Relaxed structures: Al

Films of Al with (10-10) faces were cut to different thicknesses. Each has the bulk's composition, and bare surfaces. The in-plane lattice was held at the bulk's, and all atoms relaxed.

The (10-10) surface of Al (P63/mmc), 7.4 Å film, relaxed in PBEsol (VASP):
6
Lattice="2.8405 0 0 0 4.6706 0 0 0 18.7398" pbc="T T F"
Al 1.42 3.503 6.529
Al 0 1.168 7.223
Al 0 3.503 8.997
Al 1.42 1.168 9.743
Al 1.42 3.503 11.516
Al 0 1.168 12.211

The (10-10) surface of Al (P63/mmc), 14.8 Å film, relaxed in PBEsol (VASP):
12
Lattice="2.8405 0 0 0 4.6706 0 0 0 26.1196" pbc="T T F"
Al 1.42 3.503 6.518
Al 0 1.168 7.159
Al 0 3.503 8.965
Al 1.42 1.168 9.734
Al 1.42 3.503 11.417
Al 0 1.168 12.224
Al 0 3.503 13.896
Al 1.42 1.168 14.703
Al 1.42 3.503 16.385
Al 0 1.168 17.154
Al 0 3.503 18.96
Al 1.42 1.168 19.601
